Relaxed structures: Ba8Sn3GeP8

In Ba8Sn3GeP8, every Ba atom was replaced by Ca or Sr. Each began in the structure of Ba8Sn3GeP8, and the atoms and the lattice relaxed within its symmetry.

Ba8Sn3GeP8 (P1), relaxed in PBEsol (GPAW):
20
Lattice="-8.6507 -0.0009 -0.0005 0.0827 -0.0168 -9.5393 1.9861 -7.3333 0.0005" pbc="T T T"
Ge -5.488 -0.171 -9.136
P -5.784 -2.397 -8.534
P -1.519 -1.197 -8.462
Ba -6.997 -5.415 -8.233
Ba -2.758 -4.397 -8.042
Ba -3.759 -0.648 -6.345
Ba -8.036 -1.761 -6.077
P -0.533 -4.862 -5.857
P -4.851 -6.184 -5.811
Sn -4.612 -3.771 -5.254
Sn -1.954 -3.587 -4.257
P -6.069 -2.512 -3.672
P -1.774 -1.163 -3.704
Ba 1.444 -5.584 -3.454
Ba -2.889 -6.729 -3.26
Ba -3.866 -3.029 -1.516
Ba 0.44 -1.87 -1.277
P -0.797 -4.82 -1.08
P -4.954 -6.189 -0.95
Sn -1.063 -7.225 -0.472

Sr8Sn3GeP8 (P1), held on the lattice of Ba8Sn3GeP8, relaxed in PBEsol (GPAW):
20
Lattice="-8.6506 -0.001 -0.0003 0.0829 -0.017 -9.54 1.986 -7.3334 0.0003" pbc="T T T"
Ge -5.381 -0.081 -9.165
P -5.763 -2.363 -8.533
P -1.46 -1.079 -8.469
Sr -6.867 -5.478 -8.205
Sr -2.633 -4.316 -7.982
Sr -3.681 -0.57 -6.479
Sr -7.919 -1.797 -6.123
P -4.841 -6.165 -5.815
P -0.515 -4.752 -5.844
Sn -4.484 -3.689 -5.216
Sn -1.838 -3.734 -3.872
P -6.186 -2.565 -3.668
Sr 1.428 -5.564 -3.587
P -1.909 -1.145 -3.354
Sr -3.202 -6.868 -3.252
Sr -4.199 -3.135 -1.532
P -0.857 -4.797 -1.339
Sr 0.448 -1.839 -1.166
P -5.027 -6.205 -0.973
Sn -2.918 -0.038 -0.825
